Relaxed structures: Sn2GeSi3N8

One point defect at a time was put into Sn2GeSi3N8: N vacancy (next to 1 Ge and 3 Si); Si vacancy; Sn vacancy (4-fold site). The perfect cell has 28 atoms. Its lattice was held, and the atoms relaxed.

A neutral N vacancy (next to 1 Ge and 3 Si) in Sn2GeSi3N8 (R3m), 28-atom cell, relaxed in r2SCAN:
27
Lattice="2.9008 5.0243 0 2.9008 -5.0243 0 -2.9008 1.6748 -9.7266" pbc="T T T"
Sn 2.901 1.675 -9.699
N -1.297 2.601 -8.886
N 1.297 2.601 -8.886
N 0 4.847 -8.886
Si 1.532 -0.885 -7.817
Si 0 1.769 -7.817
Si 1.369 4.14 -7.817
N 0 -1.562 -6.92
N -1.353 0.781 -6.92
N 1.353 0.781 -6.92
N 0 3.35 -6.819
Ge 2.901 1.675 -6.129
Sn 0 0 -5.482
Sn 2.901 -1.675 -4.714
N 2.901 1.675 -4.152
N 1.289 -0.744 -4.054
N 0 1.489 -4.054
N 1.611 4.28 -4.054
Si 1.448 0.836 -3.048
Si 4.353 0.836 -3.048
Si 2.901 3.352 -3.048
N 1.353 -2.568 -2.078
N 2.901 0.112 -2.078
N 1.548 2.456 -2.078
N 0 0 -2.029
Ge 2.901 -1.675 -1.269
Sn 2.901 1.675 -0.657

A neutral N vacancy (next to 1 Ge and 3 Si) in Sn2GeSi3N8 (R3m), 28-atom cell, relaxed in PBEsol:
27
Lattice="2.9032 5.0284 0 2.9032 -5.0284 0 -2.9032 1.6761 -9.7348" pbc="T T T"
Sn 2.903 1.676 -9.71
N -1.298 2.603 -8.895
N 1.298 2.603 -8.895
N 0 4.851 -8.895
Si 1.532 -0.884 -7.827
Si 0 1.769 -7.827
Si 1.371 4.144 -7.827
N 0 -1.56 -6.941
N -1.351 0.78 -6.941
N 1.351 0.78 -6.941
N 0 3.352 -6.825
Ge 2.903 1.676 -6.136
Sn 0 0 -5.49
Sn 2.903 -1.676 -4.72
N 1.29 -0.745 -4.054
N 0 1.49 -4.054
N 2.903 1.676 -4.135
N 1.613 4.283 -4.054
Si 1.452 0.838 -3.047
Si 4.355 0.838 -3.047
Si 2.903 3.352 -3.047
N 1.36 -2.567 -2.074
N 2.903 0.106 -2.074
N 1.543 2.461 -2.074
N 0 0 -2.033
Ge 2.903 -1.676 -1.253
Sn 2.903 1.676 -0.659

A neutral N vacancy (next to 1 Ge and 3 Si) in Sn2GeSi3N8 (R3m), 28-atom cell, relaxed in r2SCAN+rVV10:
27
Lattice="2.8968 5.0175 0 2.8968 -5.0175 0 -2.8968 1.6725 -9.7152" pbc="T T T"
Sn 2.897 1.672 -9.69
N -1.296 2.597 -8.876
N 1.296 2.597 -8.876
N 0 4.841 -8.876
Si 1.528 -0.882 -7.809
Si 0 1.764 -7.809
Si 1.369 4.135 -7.809
N 0 -1.563 -6.909
N -1.353 0.781 -6.909
N 1.353 0.781 -6.909
N 0 3.345 -6.812
Ge 2.897 1.672 -6.12
Sn 0 0 -5.475
Sn 2.897 -1.672 -4.713
N 2.897 1.672 -4.15
N 1.289 -0.744 -4.049
N 0 1.488 -4.049
N 1.608 4.274 -4.049
Si 1.446 0.835 -3.044
Si 4.348 0.835 -3.044
Si 2.897 3.348 -3.044
N 1.353 -2.564 -2.075
N 2.897 0.111 -2.075
N 1.544 2.453 -2.075
N 0 0 -2.028
Ge 2.897 -1.672 -1.265
Sn 2.897 1.672 -0.656

A neutral Si vacancy in Sn2GeSi3N8 (R3m), 28-atom cell, spin-polarized, relaxed in r2SCAN:
27
Lattice="2.9008 5.0243 0 2.9008 -5.0243 0 -2.9008 1.6748 -9.7266" pbc="T T T"
Sn 2.868 1.693 -9.705
N -0.229 0.132 -9.103
N -1.275 2.46 -8.918
N 1.293 2.603 -8.929
N 0.133 4.899 -8.918
Si 0.018 1.689 -7.907
Si 1.447 4.164 -7.907
N -0.14 -1.653 -6.803
N -1.341 0.774 -6.841
N 1.361 0.948 -6.803
N 0.212 3.227 -6.83
Ge 2.937 1.654 -6.131
Sn 0.066 -0.038 -5.512
Sn 0.041 3.326 -4.798
N 2.912 1.668 -4.109
N 1.332 -0.769 -4.035
N 0.007 1.485 -4.031
N 1.618 4.276 -4.031
Si 4.364 0.83 -3.051
Si 1.431 0.827 -3.043
Si 2.9 3.372 -3.043
N 1.337 -2.563 -2.016
N -0.002 0.001 -2.036
N 2.888 0.123 -2.016
N 1.493 2.487 -1.993
Ge 2.836 -1.638 -1.336
Sn 2.835 1.713 -0.579

A neutral Si vacancy in Sn2GeSi3N8 (R3m), 28-atom cell, spin-polarized, relaxed in PBEsol (doubtful):
27
Lattice="2.9032 5.0284 0 2.9032 -5.0284 0 -2.9032 1.6761 -9.7348" pbc="T T T"
Sn 2.889 1.685 -9.701
N -0.265 0.153 -9.119
N 1.29 2.607 -8.951
N -1.298 2.511 -8.864
N 0.08 4.897 -8.864
Si 0.022 1.678 -7.922
Si 1.461 4.17 -7.922
N -0.104 -1.651 -6.855
N -1.334 0.77 -6.852
N 1.378 0.916 -6.855
N 0.278 3.192 -6.826
Ge 2.933 1.659 -6.153
Sn 0.085 -0.049 -5.531
Sn 0.048 3.325 -4.8
N 2.906 1.675 -4.118
N 1.338 -0.772 -4.039
N 0.005 1.48 -4.034
N 1.624 4.284 -4.034
Si 1.434 0.83 -3.045
Si 4.363 0.833 -3.05
Si 2.901 3.372 -3.045
N 1.327 -2.566 -2.017
N 0.002 -0.001 -2.033
N 2.885 0.134 -2.017
N 1.485 2.495 -1.996
Ge 2.826 -1.631 -1.334
Sn 2.812 1.729 -0.565

A neutral Si vacancy in Sn2GeSi3N8 (R3m), 28-atom cell, spin-polarized, relaxed in r2SCAN+rVV10:
27
Lattice="2.8968 5.0175 0 2.8968 -5.0175 0 -2.8968 1.6725 -9.7152" pbc="T T T"
Sn 2.864 1.692 -9.695
N -0.225 0.13 -9.092
N -1.278 2.462 -8.904
N 1.29 2.6 -8.919
N 0.125 4.893 -8.904
Si 0.018 1.685 -7.899
Si 1.446 4.16 -7.899
N -0.137 -1.652 -6.796
N -1.337 0.772 -6.833
N 1.362 0.945 -6.796
N 0.211 3.223 -6.823
Ge 2.936 1.65 -6.123
Sn 0.068 -0.039 -5.506
Sn 0.041 3.321 -4.795
N 2.909 1.666 -4.105
N 1.332 -0.769 -4.029
N 0.007 1.483 -4.027
N 1.616 4.27 -4.027
Si 1.429 0.826 -3.039
Si 4.358 0.829 -3.047
Si 2.896 3.366 -3.039
N 1.335 -2.559 -2.012
N -0.002 0.001 -2.034
N 2.884 0.123 -2.012
N 1.49 2.485 -1.992
Ge 2.833 -1.635 -1.332
Sn 2.828 1.712 -0.577

A neutral Sn vacancy (4-fold site) in Sn2GeSi3N8 (R3m), 28-atom cell, spin-polarized, relaxed in r2SCAN:
27
Lattice="2.9008 5.0243 0 2.9008 -5.0243 0 -2.9008 1.6748 -9.7266" pbc="T T T"
Sn 2.901 1.675 -9.667
N 0 0 -8.978
N -1.305 2.596 -8.904
N 1.305 2.596 -8.904
N 0 4.857 -8.904
Si 1.459 -0.842 -7.901
Si 0 1.684 -7.901
Si 1.442 4.182 -7.901
N 0 3.35 -7.033
N 0 -1.591 -6.877
N -1.378 0.795 -6.877
N 1.378 0.795 -6.877
Ge 2.901 1.675 -6.095
Sn 0 0 -5.514
N 2.901 1.675 -4.089
N 1.252 -0.723 -4.003
N 0 1.445 -4.003
N 1.649 4.302 -4.003
Si 1.433 0.827 -3.045
Si 4.369 0.827 -3.045
Si 2.901 3.37 -3.045
N 1.375 -2.556 -2.012
N 0 0 -1.958
N 2.901 0.087 -2.012
N 1.526 2.469 -2.012
Ge 2.901 -1.675 -1.325
Sn 2.901 1.675 -0.614

A neutral Sn vacancy (4-fold site) in Sn2GeSi3N8 (R3m), 28-atom cell, spin-polarized, relaxed in PBEsol (doubtful):
27
Lattice="2.9032 5.0284 0 2.9032 -5.0284 0 -2.9032 1.6761 -9.7348" pbc="T T T"
Sn 2.903 1.676 -9.675
N 0 0 -8.986
N -1.309 2.597 -8.914
N 1.309 2.597 -8.914
N 0 4.864 -8.914
Si 1.465 -0.846 -7.907
Si 0 1.691 -7.907
Si 1.439 4.183 -7.907
N 0 3.352 -7.042
N 0 -1.593 -6.888
N -1.38 0.796 -6.888
N 1.38 0.796 -6.888
Ge 2.903 1.676 -6.104
Sn 0 0 -5.529
N 2.903 1.676 -4.089
N 1.248 -0.72 -4.005
N 0 1.441 -4.005
N 1.655 4.308 -4.005
Si 1.433 0.827 -3.038
Si 4.373 0.827 -3.038
Si 2.903 3.374 -3.038
N 1.38 -2.556 -2.02
N 0 0 -1.959
N 2.903 0.083 -2.02
N 1.523 2.473 -2.02
Ge 2.903 -1.676 -1.305
Sn 2.903 1.676 -0.612

A neutral Sn vacancy (4-fold site) in Sn2GeSi3N8 (R3m), 28-atom cell, spin-polarized, relaxed in r2SCAN+rVV10:
27
Lattice="2.8968 5.0175 0 2.8968 -5.0175 0 -2.8968 1.6725 -9.7152" pbc="T T T"
Sn 2.897 1.672 -9.658
N 0 0 -8.97
N -1.304 2.592 -8.892
N 1.304 2.592 -8.892
N 0 4.851 -8.892
Si 1.457 -0.841 -7.89
Si 0 1.682 -7.89
Si 1.44 4.176 -7.89
N 0 3.345 -7.017
N 0 -1.59 -6.869
N -1.377 0.795 -6.869
N 1.377 0.795 -6.869
Ge 2.897 1.672 -6.086
Sn 0 0 -5.507
N 2.897 1.672 -4.086
N 1.256 -0.725 -4.002
N 0 1.45 -4.002
N 1.641 4.293 -4.002
Si 1.431 0.826 -3.043
Si 4.362 0.826 -3.043
Si 2.897 3.365 -3.043
N 1.374 -2.552 -2.009
N 0 0 -1.959
N 2.897 0.086 -2.009
N 1.523 2.466 -2.009
Ge 2.897 -1.672 -1.319
Sn 2.897 1.672 -0.613
